Relaxed structures: Fe4Co3Ni

The Co and Ni atoms of Fe4Co3Ni were arranged in different patterns on the sites that they share. All patterns used one cell of 16 atoms with 8 of these sites, and the atoms and the lattice relaxed.

Fe4Co3Ni (P4/mmm), P4/mmm order with 50% unlike pairs, spin-polarized, relaxed in PBE (VASP):
{"group": "P4/mmm", "cell": {"a": 4.024, "c": 5.677}, "sites": [["Co", "1a", 0, 0, 0], ["Co", "1b", 0, 0, 0.5], ["Co", "1c", 0.5, 0.5, 0], ["Fe", "4i", 0, 0.5, 0.2478], ["Ni", "1d", 0.5, 0.5, 0.5]]}

Fe4Co3Ni (P4/mmm), P4/mmm order with 33% unlike pairs, spin-polarized, relaxed in PBE (VASP):
{"group": "P4/mmm", "cell": {"a": 5.666, "c": 2.865}, "sites": [["Co", "1c", 0.5, 0.5, 0], ["Co", "2f", 0, 0.5, 0], ["Fe", "4k", 0.2515, 0.2515, 0.5], ["Ni", "1a", 0, 0, 0]]}
